Relaxed structures: Cd2ZnSSe2

Films of Cd2ZnSSe2 with (110) faces were cut to different thicknesses. Each has the bulk's composition, and bare surfaces. Indices refer to the conventional cell of the ordered crystal (Cmc21). The in-plane lattice was held at the bulk's, and all atoms relaxed.

Cd2ZnSSe2 (Cmc21), relaxed in r2SCAN+D4:
{"group": "Cmc2_1", "cell": {"a": 12.521, "b": 7.172, "c": 6.714}, "sites": [["Cd", "8b", 0.1589, 0.1753, 0.9996], ["S", "4a", 0, 0.3562, 0.8649], ["Se", "8b", 0.1557, 0.1794, 0.3938], ["Zn", "4a", 0, 0.3516, 0.5163]]}

The (110) surface of Cd2ZnSSe2 (Cmc21), 6.2 Å film, relaxed in HSE06:
12
Lattice="6.7656 0 0 0 7.2617 0 0 0 18.9949" pbc="T T F"
Se 6.278 4.518 6.565
Cd 4.086 5.49 7.258
Se 5.36 0.809 8.431
Zn 6.756 6.091 8.417
Cd 0.042 2.931 8.747
S 2.295 6.155 8.709
Cd 3.425 0.735 10.248
S 5.678 4.772 10.286
Se 1.977 2.856 10.563
Zn 3.373 4.836 10.578
Cd 0.703 5.437 11.737
Se 2.895 6.409 12.43

The (110) surface of Cd2ZnSSe2 (Cmc21), 6.2 Å film, relaxed in PBEsol:
12
Lattice="6.695 0 0 0 7.1778 0 0 0 18.9949" pbc="T T F"
Se 6.223 4.42 6.593
Cd 4.053 5.382 7.334
Se 5.304 0.766 8.425
Zn 6.66 5.951 8.474
Cd 0.07 2.862 8.746
S 2.248 6.142 8.703
Cd 3.418 0.761 10.249
S 5.595 4.658 10.292
Zn 3.313 4.85 10.521
Se 1.956 2.857 10.569
Cd 0.705 5.419 11.661
Se 2.875 6.38 12.402

The (110) surface of Cd2ZnSSe2 (Cmc21), 6.2 Å film, relaxed in r2SCAN:
12
Lattice="6.7396 0 0 0 7.2427 0 0 0 18.9949" pbc="T T F"
Se 6.256 4.48 6.571
Cd 4.057 5.4 7.31
Se 5.358 0.799 8.413
Zn 6.709 6.047 8.42
S 2.261 6.158 8.712
Cd 0.08 2.908 8.753
Cd 3.449 0.748 10.241
S 5.631 4.741 10.283
Se 1.988 2.857 10.581
Zn 3.339 4.852 10.575
Cd 0.687 5.498 11.685
Se 2.886 6.418 12.424

The (110) surface of Cd2ZnSSe2 (Cmc21), 12.4 Å film, relaxed in HSE06:
24
Lattice="6.7656 0 0 0 7.2617 0 0 0 25.1919" pbc="T T F"
Se 6.21 4.797 6.249
Cd 3.966 5.216 7.031
Se 5.998 1.125 8.168
Zn 6.699 6.016 8.268
S 2.366 5.997 8.665
Cd 3.622 0.907 9.017
Cd 6.601 2.497 10.301
S 5.771 4.933 10.282
Zn 3.431 4.893 10.53
Se 2.506 2.605 10.604
Cd 6.668 6.029 12.37
Se 2.56 6.012 12.547
Se 5.943 1.318 12.644
Cd 3.285 1.301 12.822
Se 5.889 4.726 14.588
Zn 0.048 2.437 14.662
S 2.388 2.397 14.91
Cd 3.218 4.833 14.891
Cd 0.239 6.424 16.175
S 5.749 1.334 16.526
Zn 3.316 1.315 16.924
Se 2.616 6.205 17.024
Cd 0.583 2.114 18.161
Se 2.827 2.533 18.942

The (110) surface of Cd2ZnSSe2 (Cmc21), 12.4 Å film, relaxed in PBEsol:
24
Lattice="6.695 0 0 0 7.1778 0 0 0 25.1919" pbc="T T F"
Se 6.156 4.674 6.367
Cd 3.951 5.143 7.196
Se 5.95 1.121 8.162
Zn 6.623 5.95 8.336
S 2.314 5.952 8.751
Cd 3.609 0.911 9.073
Cd 6.517 2.475 10.294
S 5.704 4.89 10.31
Se 2.466 2.598 10.624
Zn 3.392 4.859 10.567
Cd 6.595 5.957 12.389
Se 5.88 1.31 12.617
Se 2.532 5.936 12.575
Cd 3.247 1.288 12.803
Zn 0.045 2.387 14.625
Se 5.814 4.648 14.568
S 2.357 2.355 14.882
Cd 3.17 4.77 14.898
Cd 0.261 6.335 16.119
S 5.661 1.293 16.441
Zn 3.275 1.296 16.856
Se 2.603 6.125 17.03
Cd 0.604 2.103 17.996
Se 2.808 2.572 18.825

The (110) surface of Cd2ZnSSe2 (Cmc21), 12.4 Å film, relaxed in r2SCAN:
24
Lattice="6.7396 0 0 0 7.2427 0 0 0 25.1919" pbc="T T F"
Se 6.201 4.735 6.309
Cd 3.967 5.161 7.117
Se 5.988 1.103 8.157
Zn 6.674 5.987 8.296
S 2.338 5.98 8.705
Cd 3.619 0.902 9.035
Cd 6.567 2.494 10.282
S 5.733 4.927 10.289
Zn 3.409 4.89 10.548
Se 2.494 2.613 10.602
Cd 6.639 6.01 12.379
Se 5.923 1.32 12.632
Se 2.554 5.991 12.56
Cd 3.269 1.301 12.813
Zn 0.039 2.421 14.644
Se 5.863 4.699 14.59
S 2.363 2.385 14.902
Cd 3.197 4.818 14.909
Cd 0.25 6.41 16.157
S 5.707 1.331 16.487
Zn 3.304 1.325 16.896
Se 2.618 6.208 17.035
Cd 0.597 2.151 18.075
Se 2.831 2.576 18.883

The (110) surface of Cd2ZnSSe2 (Cmc21), 18.6 Å film, relaxed in HSE06:
36
Lattice="6.7656 0 0 0 7.2617 0 0 0 31.3889" pbc="T T F"
Se 6.262 4.794 6.23
Cd 4.009 5.22 6.977
Se 6.044 1.124 8.148
Zn 6.732 6.011 8.256
S 2.409 6 8.61
Cd 3.659 0.909 8.969
Cd 6.628 2.499 10.286
S 5.817 4.94 10.275
Se 2.54 2.612 10.548
Zn 3.477 4.896 10.463
Cd 6.677 6.031 12.402
Se 2.582 6.028 12.462
Se 5.978 1.325 12.631
Cd 3.33 1.304 12.748
Se 5.965 4.736 14.62
Zn 0.019 2.402 14.708
Cd 3.311 4.782 14.693
S 2.392 2.401 14.833
S 5.775 1.333 16.556
Zn 3.402 1.332 16.681
Cd 6.694 6.213 16.695
Se 2.582 6.26 16.769
Cd 6.712 2.43 18.64
Se 2.595 2.409 18.758
Se 5.964 4.968 18.927
Cd 3.295 4.965 18.987
Se 5.923 1.122 20.841
Zn 0.094 6.1 20.925
Cd 3.245 1.235 21.103
S 2.434 6.055 21.114
Cd 0.276 2.825 22.42
S 5.791 4.996 22.779
Zn 3.35 4.985 23.133
Se 2.662 2.61 23.24
Cd 0.626 5.775 24.411
Se 2.879 6.202 25.158

The (110) surface of Cd2ZnSSe2 (Cmc21), 18.6 Å film, relaxed in PBEsol:
36
Lattice="6.695 0 0 0 7.1778 0 0 0 31.3889" pbc="T T F"
Se 6.211 4.668 6.379
Cd 3.995 5.146 7.17
Se 5.996 1.122 8.184
Zn 6.656 5.947 8.353
S 2.356 5.959 8.718
Cd 3.644 0.915 9.067
Cd 6.545 2.479 10.323
S 5.75 4.899 10.333
Zn 3.437 4.868 10.527
Se 2.502 2.612 10.611
Cd 6.603 5.973 12.44
Se 2.552 5.97 12.508
Se 5.92 1.329 12.656
Cd 3.295 1.306 12.781
Se 5.903 4.676 14.627
Zn 0.023 2.374 14.719
Cd 3.274 4.724 14.71
S 2.359 2.371 14.856
S 5.706 1.32 16.533
Zn 3.371 1.317 16.669
Cd 6.622 6.145 16.679
Se 2.555 6.193 16.762
Cd 6.642 2.385 18.607
Se 2.572 2.362 18.733
Cd 3.255 4.896 18.949
Se 5.899 4.899 18.881
Se 5.849 1.079 20.778
Zn 0.089 6.001 20.862
Cd 3.197 1.212 21.066
S 2.402 5.969 21.056
Cd 0.297 2.776 22.321
S 5.703 4.91 22.671
Zn 3.309 4.922 23.036
Se 2.649 2.569 23.205
Cd 0.648 5.723 24.219
Se 2.863 6.2 25.01

The (110) surface of Cd2ZnSSe2 (Cmc21), 18.6 Å film, relaxed in r2SCAN:
36
Lattice="6.7396 0 0 0 7.2427 0 0 0 31.3889" pbc="T T F"
Se 6.255 4.742 6.291
Cd 4.012 5.174 7.064
Se 6.035 1.11 8.152
Zn 6.709 5.99 8.287
S 2.382 5.99 8.651
Cd 3.657 0.91 9.001
Cd 6.595 2.5 10.285
S 5.781 4.939 10.286
Zn 3.456 4.899 10.484
Se 2.53 2.627 10.563
Cd 6.646 6.022 12.412
Se 2.575 6.019 12.473
Se 5.961 1.335 12.64
Cd 3.315 1.313 12.761
Se 5.944 4.714 14.62
Zn 0.016 2.395 14.711
Cd 3.293 4.767 14.7
S 2.368 2.391 14.851
S 5.738 1.334 16.538
Zn 3.386 1.329 16.677
Cd 6.662 6.2 16.688
Se 2.575 6.253 16.768
Cd 6.685 2.411 18.627
Se 2.591 2.389 18.749
Se 5.944 4.948 18.916
Cd 3.277 4.945 18.977
Se 5.9 1.097 20.826
Zn 0.087 6.068 20.905
Cd 3.225 1.224 21.104
S 2.412 6.028 21.103
Cd 0.287 2.815 22.388
S 5.752 4.977 22.738
Zn 3.34 4.977 23.102
Se 2.665 2.614 23.237
Cd 0.642 5.793 24.325
Se 2.885 6.225 25.098

The (110) surface of Cd2ZnSSe2 (Cmc21), 18.6 Å film, relaxed in r2SCAN+D4:
36
Lattice="6.7138 0 0 0 7.2146 0 0 0 31.3889" pbc="T T F"
Se 6.238 4.693 6.333
Cd 3.994 5.125 7.105
Se 6.017 1.108 8.16
Zn 6.683 5.964 8.315
S 2.37 5.967 8.68
Cd 3.646 0.91 9.021
Cd 6.568 2.491 10.295
S 5.758 4.923 10.307
Zn 3.441 4.883 10.508
Se 2.519 2.618 10.583
Cd 6.621 6.002 12.425
Se 2.564 5.998 12.491
Se 5.94 1.335 12.645
Cd 3.303 1.311 12.775
Se 5.921 4.696 14.622
Zn 0.016 2.386 14.712
Cd 3.279 4.747 14.707
S 2.358 2.381 14.859
S 5.715 1.329 16.53
Zn 3.373 1.324 16.677
Cd 6.636 6.178 16.681
Se 2.564 6.229 16.767
Cd 6.659 2.398 18.614
Se 2.583 2.374 18.744
Se 5.921 4.927 18.898
Cd 3.264 4.922 18.964
Se 5.875 1.092 20.806
Zn 0.084 6.042 20.88
Cd 3.211 1.219 21.094
S 2.401 6.001 21.082
Cd 0.289 2.8 22.368
S 5.727 4.957 22.709
Zn 3.326 4.961 23.074
Se 2.66 2.602 23.228
Cd 0.638 5.799 24.284
Se 2.881 6.231 25.056
